Relaxed structures: In4B4As3Sb5

In In4B4As3Sb5, every Sb atom was replaced by P or Bi. Each began in the structure of In4B4As3Sb5, and the atoms and the lattice relaxed within its symmetry.

In4B4As3Sb5 (Pmm2), relaxed in PBE+D3 (CP2K):
{"group": "Pmm2", "cell": {"a": 3.961, "b": 4.0, "c": 24.338}, "sites": [["As", "1b", 0, 0.5, 0.2905], ["As", "1c", 0.5, 0, 0.2032], ["As", "1c", 0.5, 0, 0.957], ["B", "1a", 0, 0, 0.0019], ["B", "1a", 0, 0, 0.2472], ["B", "1a", 0, 0, 0.4922], ["B", "1a", 0, 0, 0.7552], ["In", "1d", 0.5, 0.5, 0.134], ["In", "1d", 0.5, 0.5, 0.3602], ["In", "1d", 0.5, 0.5, 0.6239], ["In", "1d", 0.5, 0.5, 0.8876], ["Sb", "1b", 0, 0.5, 0.053], ["Sb", "1b", 0, 0.5, 0.5441], ["Sb", "1b", 0, 0.5, 0.8067], ["Sb", "1c", 0.5, 0, 0.4403], ["Sb", "1c", 0.5, 0, 0.7029]]}

In4B4As3P5 (Pmm2), relaxed in r2SCAN (VASP):
{"group": "Pmm2", "cell": {"a": 3.636, "b": 3.656, "c": 22.553}, "sites": [["As", "1b", 0, 0.5, 0.0509], ["As", "1b", 0, 0.5, 0.7986], ["As", "1c", 0.5, 0, 0.6981], ["B", "1a", 0, 0, 0.0004], ["B", "1a", 0, 0, 0.2527], ["B", "1a", 0, 0, 0.4963], ["B", "1a", 0, 0, 0.7484], ["In", "1d", 0.5, 0.5, 0.1309], ["In", "1d", 0.5, 0.5, 0.3746], ["In", "1d", 0.5, 0.5, 0.6184], ["In", "1d", 0.5, 0.5, 0.8788], ["P", "1b", 0, 0.5, 0.2992], ["P", "1b", 0, 0.5, 0.5429], ["P", "1c", 0.5, 0, 0.206], ["P", "1c", 0.5, 0, 0.4497], ["P", "1c", 0.5, 0, 0.954]]}

In4B4As3P5 (Pmm2), relaxed in PBE+D3 (CP2K):
{"group": "Pmm2", "cell": {"a": 3.626, "b": 3.661, "c": 22.682}, "sites": [["As", "1b", 0, 0.5, 0.0507], ["As", "1b", 0, 0.5, 0.798], ["As", "1c", 0.5, 0, 0.698], ["B", "1a", 0, 0, 0.0004], ["B", "1a", 0, 0, 0.2531], ["B", "1a", 0, 0, 0.4959], ["B", "1a", 0, 0, 0.7482], ["In", "1d", 0.5, 0.5, 0.1319], ["In", "1d", 0.5, 0.5, 0.3747], ["In", "1d", 0.5, 0.5, 0.6175], ["In", "1d", 0.5, 0.5, 0.8793], ["P", "1b", 0, 0.5, 0.2986], ["P", "1b", 0, 0.5, 0.5416], ["P", "1c", 0.5, 0, 0.2071], ["P", "1c", 0.5, 0, 0.4501], ["P", "1c", 0.5, 0, 0.9548]]}

In4B4As3Bi5 (Pmm2), unstable to distortion according to a learned potential, relaxed in r2SCAN (VASP) (doubtful: it relaxed to a cell whose proportions differ from the given one's by over 8%):
{"group": "Pmm2", "cell": {"a": 3.791, "b": 3.935, "c": 27.833}, "sites": [["As", "1b", 0, 0.5, 0.278], ["As", "1c", 0.5, 0, 0.199], ["As", "1c", 0.5, 0, 0.9698], ["B", "1a", 0, 0, 0.0098], ["B", "1a", 0, 0, 0.2392], ["B", "1a", 0, 0, 0.4687], ["B", "1a", 0, 0, 0.7774], ["Bi", "1b", 0, 0.5, 0.06], ["Bi", "1b", 0, 0.5, 0.5194], ["Bi", "1b", 0, 0.5, 0.8263], ["Bi", "1c", 0.5, 0, 0.4184], ["Bi", "1c", 0.5, 0, 0.7255], ["In", "1d", 0.5, 0.5, 0.1383], ["In", "1d", 0.5, 0.5, 0.3415], ["In", "1d", 0.5, 0.5, 0.6213], ["In", "1d", 0.5, 0.5, 0.9074]]}

In4B4As3Bi5 (Pmm2), unstable to distortion according to a learned potential, relaxed in PBE+D3 (CP2K):
{"group": "Pmm2", "cell": {"a": 3.612, "b": 3.935, "c": 29.09}, "sites": [["As", "1b", 0, 0.5, 0.2812], ["As", "1c", 0.5, 0, 0.2056], ["As", "1c", 0.5, 0, 0.9652], ["B", "1a", 0, 0, 0.0031], ["B", "1a", 0, 0, 0.2444], ["B", "1a", 0, 0, 0.4734], ["B", "1a", 0, 0, 0.7711], ["Bi", "1b", 0, 0.5, 0.0532], ["Bi", "1b", 0, 0.5, 0.5219], ["Bi", "1b", 0, 0.5, 0.8186], ["Bi", "1c", 0.5, 0, 0.4235], ["Bi", "1c", 0.5, 0, 0.7201], ["In", "1d", 0.5, 0.5, 0.1434], ["In", "1d", 0.5, 0.5, 0.3479], ["In", "1d", 0.5, 0.5, 0.6238], ["In", "1d", 0.5, 0.5, 0.9035]]}

In4B4As3Bi5 (Pmm2), held on the lattice of In4B4As3Sb5, relaxed in PBEsol (VASP):
{"group": "Pmm2", "cell": {"a": 3.918, "b": 3.96, "c": 24.099}, "sites": [["As", "1b", 0, 0.5, 0.2837], ["As", "1c", 0.5, 0, 0.2049], ["As", "1c", 0.5, 0, 0.9625], ["B", "1a", 0, 0, 0.0024], ["B", "1a", 0, 0, 0.2447], ["B", "1a", 0, 0, 0.4868], ["B", "1a", 0, 0, 0.7593], ["Bi", "1b", 0, 0.5, 0.0556], ["Bi", "1b", 0, 0.5, 0.5403], ["Bi", "1b", 0, 0.5, 0.8123], ["Bi", "1c", 0.5, 0, 0.4332], ["Bi", "1c", 0.5, 0, 0.7052], ["In", "1d", 0.5, 0.5, 0.1388], ["In", "1d", 0.5, 0.5, 0.3506], ["In", "1d", 0.5, 0.5, 0.6237], ["In", "1d", 0.5, 0.5, 0.8959]]}

In4B4As3Bi5 (Pmm2), held on the lattice of In4B4As3Sb5, relaxed in r2SCAN (VASP):
{"group": "Pmm2", "cell": {"a": 3.969, "b": 3.982, "c": 24.112}, "sites": [["As", "1b", 0, 0.5, 0.2855], ["As", "1c", 0.5, 0, 0.2043], ["As", "1c", 0.5, 0, 0.9611], ["B", "1a", 0, 0, 0.0017], ["B", "1a", 0, 0, 0.2451], ["B", "1a", 0, 0, 0.4877], ["B", "1a", 0, 0, 0.7586], ["Bi", "1b", 0, 0.5, 0.0559], ["Bi", "1b", 0, 0.5, 0.5422], ["Bi", "1b", 0, 0.5, 0.8123], ["Bi", "1c", 0.5, 0, 0.4338], ["Bi", "1c", 0.5, 0, 0.7039], ["In", "1d", 0.5, 0.5, 0.1384], ["In", "1d", 0.5, 0.5, 0.3514], ["In", "1d", 0.5, 0.5, 0.6233], ["In", "1d", 0.5, 0.5, 0.8949]]}

In4B4As3Bi5 (Pmm2), held on the lattice of In4B4As3Sb5, relaxed in PBE+D3 (CP2K):
{"group": "Pmm2", "cell": {"a": 3.961, "b": 4.001, "c": 24.337}, "sites": [["As", "1b", 0, 0.5, 0.2848], ["As", "1c", 0.5, 0, 0.2046], ["As", "1c", 0.5, 0, 0.9616], ["B", "1a", 0, 0, 0.0023], ["B", "1a", 0, 0, 0.2451], ["B", "1a", 0, 0, 0.4874], ["B", "1a", 0, 0, 0.7588], ["Bi", "1b", 0, 0.5, 0.0558], ["Bi", "1b", 0, 0.5, 0.5412], ["Bi", "1b", 0, 0.5, 0.8119], ["Bi", "1c", 0.5, 0, 0.4337], ["Bi", "1c", 0.5, 0, 0.7044], ["In", "1d", 0.5, 0.5, 0.1384], ["In", "1d", 0.5, 0.5, 0.3516], ["In", "1d", 0.5, 0.5, 0.6235], ["In", "1d", 0.5, 0.5, 0.8949]]}
